Relaxed structures: Ni2AuSn4

Films of Ni2AuSn4 with (11-20) faces were cut to different thicknesses. Each has the bulk's composition, and bare surfaces. The in-plane lattice was held at the bulk's, and all atoms relaxed.

The (11-20) surface of Ni2AuSn4 (R-3m), 4.2 Å film, relaxed in r2SCAN:
14
Lattice="9.1929 0.0002 0 -1.9553 7.0778 0 0 0 15.1097" pbc="T T F"
Sn 3.197 2.037 6.357
Sn 4.041 5.041 6.357
Sn 7.155 0.944 6.597
Ni 5.577 2.934 6.611
Ni 1.66 4.144 6.611
Sn 0.082 6.134 6.597
Au -0.978 3.539 6.865
Au 0 0 8.245
Ni 2.638 0.605 8.498
Sn 1.06 2.595 8.513
Sn 6.178 4.483 8.513
Ni 4.6 6.473 8.498
Sn 5.019 1.502 8.752
Sn 2.219 5.576 8.752

The (11-20) surface of Ni2AuSn4 (R-3m), 4.2 Å film, relaxed in PBEsol:
14
Lattice="9.1486 0 0 -1.946 7.0443 0 0 0 15.1097" pbc="T T F"
Sn 3.184 2.028 6.362
Sn 4.019 5.016 6.362
Sn 7.136 0.947 6.597
Ni 5.558 2.926 6.615
Ni 1.645 4.118 6.615
Sn 0.067 6.097 6.597
Au -0.973 3.522 6.858
Au 0 0 8.252
Ni 2.618 0.596 8.494
Sn 1.04 2.575 8.512
Sn 6.163 4.469 8.512
Ni 4.585 6.448 8.494
Sn 4.992 1.494 8.748
Sn 2.211 5.55 8.748

The (11-20) surface of Ni2AuSn4 (R-3m), 4.2 Å film, relaxed in r2SCAN+rVV10:
14
Lattice="9.1508 0.0008 0 -1.9458 7.0437 0 0 0 15.1097" pbc="T T F"
Sn 3.178 2.021 6.359
Sn 4.027 5.023 6.359
Sn 7.126 0.933 6.595
Ni 5.553 2.918 6.603
Ni 1.652 4.126 6.603
Sn 0.078 6.112 6.595
Au -0.973 3.522 6.856
Au 0 0 8.254
Ni 2.625 0.605 8.507
Sn 1.051 2.59 8.514
Sn 6.153 4.454 8.514
Ni 4.58 6.44 8.507
Sn 5 1.501 8.751
Sn 2.205 5.543 8.751

The (11-20) surface of Ni2AuSn4 (R-3m), 6.3 Å film, relaxed in r2SCAN:
21
Lattice="9.1929 0.0002 0 -1.9553 7.0778 0 0 0 17.2194" pbc="T T F"
Sn 3.126 2.076 6.258
Sn 4.112 5.002 6.258
Sn 7.305 0.897 6.626
Sn -0.067 6.181 6.626
Ni 5.634 2.913 6.661
Ni 1.604 4.165 6.661
Au -0.978 3.539 6.795
Au 0 0 8.61
Ni 2.596 0.592 8.61
Sn 4.961 1.466 8.61
Sn 1.007 2.609 8.61
Sn 6.231 4.469 8.61
Sn 2.276 5.612 8.61
Ni 4.642 6.486 8.61
Au -0.978 3.539 10.424
Sn 7.305 0.897 10.594
Ni 5.634 2.913 10.558
Ni 1.604 4.165 10.558
Sn -0.067 6.181 10.594
Sn 3.126 2.076 10.961
Sn 4.112 5.002 10.961

The (11-20) surface of Ni2AuSn4 (R-3m), 6.3 Å film, relaxed in PBEsol:
21
Lattice="9.1486 0 0 -1.946 7.0443 0 0 0 17.2194" pbc="T T F"
Sn 3.111 2.069 6.282
Sn 4.091 4.975 6.282
Sn 7.291 0.895 6.634
Sn -0.089 6.149 6.634
Ni 5.612 2.901 6.656
Ni 1.591 4.144 6.656
Au -0.973 3.522 6.781
Au 0 0 8.61
Ni 2.582 0.596 8.61
Sn 4.949 1.464 8.61
Sn 0.976 2.606 8.61
Sn 6.226 4.438 8.61
Sn 2.254 5.58 8.61
Ni 4.62 6.448 8.61
Au -0.973 3.522 10.438
Sn 7.291 0.895 10.586
Ni 5.612 2.901 10.564
Ni 1.591 4.144 10.564
Sn -0.089 6.149 10.586
Sn 3.111 2.069 10.937
Sn 4.091 4.975 10.937

The (11-20) surface of Ni2AuSn4 (R-3m), 6.3 Å film, relaxed in r2SCAN+rVV10:
21
Lattice="9.1508 0.0008 0 -1.9458 7.0437 0 0 0 17.2194" pbc="T T F"
Sn 3.107 2.059 6.263
Sn 4.098 4.986 6.263
Sn 7.281 0.884 6.621
Sn -0.076 6.161 6.621
Ni 5.608 2.895 6.657
Ni 1.596 4.15 6.657
Au -0.973 3.522 6.801
Au 0 0 8.61
Ni 2.583 0.592 8.61
Sn 4.944 1.459 8.61
Sn 1.003 2.605 8.61
Sn 6.202 4.44 8.61
Sn 2.261 5.585 8.61
Ni 4.622 6.452 8.61
Au -0.973 3.522 10.418
Sn 7.281 0.884 10.598
Ni 5.608 2.895 10.563
Ni 1.596 4.15 10.563
Sn -0.076 6.161 10.598
Sn 3.107 2.059 10.957
Sn 4.098 4.986 10.957

The (11-20) surface of Ni2AuSn4 (R-3m), 8.4 Å film, relaxed in r2SCAN:
28
Lattice="9.1929 0.0002 0 -1.9553 7.0778 0 0 0 19.3291" pbc="T T F"
Sn 3.113 2.063 6.297
Sn 4.124 5.015 6.297
Sn 7.258 0.842 6.51
Sn -0.021 6.236 6.51
Ni 5.624 2.909 6.623
Ni 1.613 4.169 6.623
Au -0.978 3.539 6.726
Au 0 0 8.522
Sn 5.054 1.448 8.57
Sn 0.9 2.66 8.594
Sn 6.338 4.418 8.594
Sn 2.184 5.63 8.57
Ni 2.57 0.614 8.668
Ni 4.668 6.464 8.668
Sn 7.315 0.879 10.735
Ni 5.645 2.926 10.661
Ni 1.592 4.153 10.661
Sn -0.078 6.199 10.735
Sn 3.161 2.091 10.759
Au -0.978 3.539 10.807
Sn 4.076 4.987 10.759
Au 0 0 12.603
Ni 2.591 0.63 12.706
Ni 4.647 6.448 12.706
Sn 0.957 2.697 12.819
Sn 6.281 4.381 12.819
Sn 5.102 1.476 13.032
Sn 2.136 5.602 13.032

The (11-20) surface of Ni2AuSn4 (R-3m), 8.4 Å film, relaxed in PBEsol:
28
Lattice="9.1486 0 0 -1.946 7.0443 0 0 0 19.3291" pbc="T T F"
Sn 3.097 2.057 6.332
Sn 4.105 4.987 6.332
Sn 7.255 0.845 6.529
Sn -0.053 6.2 6.529
Ni 5.605 2.895 6.636
Ni 1.597 4.15 6.636
Au -0.973 3.522 6.71
Au 0 0 8.534
Sn 5.038 1.438 8.582
Sn 0.859 2.654 8.612
Sn 6.344 4.39 8.612
Sn 2.165 5.606 8.582
Ni 2.552 0.623 8.662
Ni 4.651 6.421 8.662
Sn 7.317 0.868 10.717
Sn 3.138 2.084 10.747
Ni 5.624 2.899 10.667
Ni 1.579 4.145 10.667
Sn 4.065 4.96 10.747
Sn -0.114 6.177 10.717
Au -0.973 3.522 10.796
Au 0 0 12.62
Ni 2.57 0.627 12.693
Ni 4.632 6.417 12.693
Sn 0.92 2.678 12.8
Sn 6.282 4.367 12.8
Sn 5.078 1.465 12.997
Sn 2.124 5.579 12.997

The (11-20) surface of Ni2AuSn4 (R-3m), 8.4 Å film, relaxed in r2SCAN+rVV10:
28
Lattice="9.1508 0.0008 0 -1.9458 7.0437 0 0 0 19.3291" pbc="T T F"
Sn 3.096 2.048 6.309
Sn 4.109 4.997 6.309
Sn 7.238 0.835 6.518
Sn -0.033 6.21 6.518
Ni 5.6 2.893 6.626
Ni 1.605 4.151 6.626
Au -0.973 3.522 6.73
Au 0 0 8.539
Sn 5.033 1.442 8.574
Sn 0.887 2.652 8.603
Sn 6.318 4.392 8.603
Sn 2.172 5.603 8.574
Ni 2.557 0.616 8.671
Ni 4.648 6.429 8.671
Sn 7.29 0.87 10.727
Ni 5.621 2.907 10.658
Ni 1.584 4.138 10.658
Sn -0.086 6.174 10.727
Sn 3.145 2.081 10.755
Au -0.973 3.522 10.79
Sn 4.06 4.963 10.755
Au 0 0 12.599
Ni 2.578 0.629 12.703
Ni 4.627 6.415 12.703
Sn 0.94 2.688 12.811
Sn 6.265 4.357 12.811
Sn 5.082 1.475 13.02
Sn 2.123 5.57 13.02

The (11-20) surface of Ni2AuSn4 (R-3m), 10.5 Å film, relaxed in r2SCAN:
35
Lattice="9.1929 0.0002 0 -1.9553 7.0778 0 0 0 21.4387" pbc="T T F"
Sn 3.124 2.067 6.316
Sn 4.114 5.011 6.316
Sn 7.279 0.853 6.536
Sn -0.041 6.225 6.536
Ni 5.632 2.899 6.635
Ni 1.606 4.179 6.635
Au -0.978 3.539 6.702
Au 0 0 8.51
Sn 5.068 1.442 8.597
Sn 0.873 2.679 8.588
Sn 6.364 4.399 8.588
Sn 2.169 5.636 8.597
Ni 2.569 0.633 8.662
Ni 4.668 6.445 8.662
Sn 7.474 0.838 10.719
Sn 3.089 2.112 10.719
Ni 5.652 2.88 10.719
Au -0.978 3.539 10.719
Ni 1.586 4.198 10.719
Sn 4.149 4.966 10.719
Sn -0.236 6.24 10.719
Ni 2.569 0.633 12.777
Sn 5.068 1.442 12.842
Sn 2.169 5.636 12.842
Ni 4.668 6.445 12.777
Au 0 0 12.929
Sn 0.873 2.679 12.851
Sn 6.364 4.399 12.851
Au -0.978 3.539 14.737
Ni 5.632 2.899 14.804
Ni 1.606 4.179 14.804
Sn 7.279 0.853 14.903
Sn -0.041 6.225 14.903
Sn 3.124 2.067 15.123
Sn 4.114 5.011 15.123

The (11-20) surface of Ni2AuSn4 (R-3m), 10.5 Å film, relaxed in PBEsol:
35
Lattice="9.1486 0 0 -1.946 7.0443 0 0 0 21.4387" pbc="T T F"
Sn 3.105 2.06 6.354
Sn 4.098 4.984 6.354
Sn 7.261 0.856 6.555
Ni 5.61 2.885 6.647
Ni 1.593 4.159 6.647
Sn -0.058 6.189 6.555
Au -0.973 3.522 6.692
Au 0 0 8.52
Sn 5.05 1.434 8.613
Sn 0.84 2.672 8.603
Sn 6.363 4.373 8.603
Sn 2.153 5.61 8.613
Ni 2.55 0.634 8.668
Ni 4.653 6.41 8.668
Sn 7.458 0.829 10.719
Sn 3.069 2.103 10.719
Ni 5.631 2.86 10.719
Au -0.973 3.522 10.719
Ni 1.572 4.184 10.719
Sn 4.133 4.942 10.719
Sn -0.255 6.215 10.719
Ni 2.55 0.634 12.771
Sn 5.05 1.434 12.826
Sn 0.84 2.672 12.836
Sn 6.363 4.373 12.836
Sn 2.153 5.61 12.826
Ni 4.653 6.41 12.771
Au 0 0 12.919
Au -0.973 3.522 14.747
Ni 5.61 2.885 14.791
Ni 1.593 4.159 14.791
Sn 7.261 0.856 14.884
Sn -0.058 6.189 14.884
Sn 3.105 2.06 15.085
Sn 4.098 4.984 15.085

The (11-20) surface of Ni2AuSn4 (R-3m), 10.5 Å film, relaxed in r2SCAN+rVV10:
35
Lattice="9.1508 0.0008 0 -1.9458 7.0437 0 0 0 21.4387" pbc="T T F"
Sn 3.107 2.052 6.333
Sn 4.098 4.992 6.333
Sn 7.256 0.845 6.546
Sn -0.052 6.199 6.546
Ni 5.606 2.883 6.642
Ni 1.599 4.161 6.642
Au -0.973 3.522 6.713
Au 0 0 8.526
Sn 5.048 1.435 8.604
Sn 0.864 2.671 8.599
Sn 6.341 4.373 8.599
Sn 2.157 5.61 8.604
Ni 2.556 0.633 8.671
Ni 4.649 6.411 8.671
Sn 7.446 0.832 10.719
Sn 3.076 2.102 10.719
Ni 5.628 2.862 10.719
Au -0.973 3.522 10.719
Ni 1.577 4.182 10.719
Sn 4.129 4.943 10.719
Sn -0.241 6.212 10.719
Ni 2.556 0.633 12.768
Sn 5.048 1.435 12.834
Sn 0.864 2.671 12.84
Sn 6.341 4.373 12.84
Sn 2.157 5.61 12.834
Ni 4.649 6.411 12.768
Au 0 0 12.913
Au -0.973 3.522 14.726
Ni 5.606 2.883 14.797
Ni 1.599 4.161 14.797
Sn 7.256 0.845 14.893
Sn -0.052 6.199 14.893
Sn 3.107 2.052 15.106
Sn 4.098 4.992 15.106
